Relaxed structures: CrC

Biaxial strain was applied to CrC in the (0001) plane. Positive strain is tensile. The atoms and the rest of the lattice relaxed, so that the only stress is the imposed one.

CrC (P-6m2), -1% biaxial strain in the (0001) plane, relaxed in PBEsol (VASP):
{"group": "P-6m2", "cell": {"a": 2.645, "c": 2.615}, "sites": [["C", "1f", "2/3", "1/3", 0.5], ["Cr", "1a", 0, 0, 0]]}

CrC (P-6m2), -2% biaxial strain in the (0001) plane, relaxed in PBEsol (VASP):
{"group": "P-6m2", "cell": {"a": 2.619, "c": 2.629}, "sites": [["C", "1f", "2/3", "1/3", 0.5], ["Cr", "1a", 0, 0, 0]]}

CrC (P-6m2), -3% biaxial strain in the (0001) plane, relaxed in PBEsol (VASP):
{"group": "P-6m2", "cell": {"a": 2.592, "c": 2.644}, "sites": [["C", "1f", "2/3", "1/3", 0.5], ["Cr", "1a", 0, 0, 0]]}

CrC (P-6m2), -3% biaxial strain in the (0001) plane, other dimensions held, relaxed in PBEsol (VASP):
{"group": "P-6m2", "cell": {"a": 2.592, "c": 2.603}, "sites": [["C", "1f", "2/3", "1/3", 0.5], ["Cr", "1a", 0, 0, 0]]}
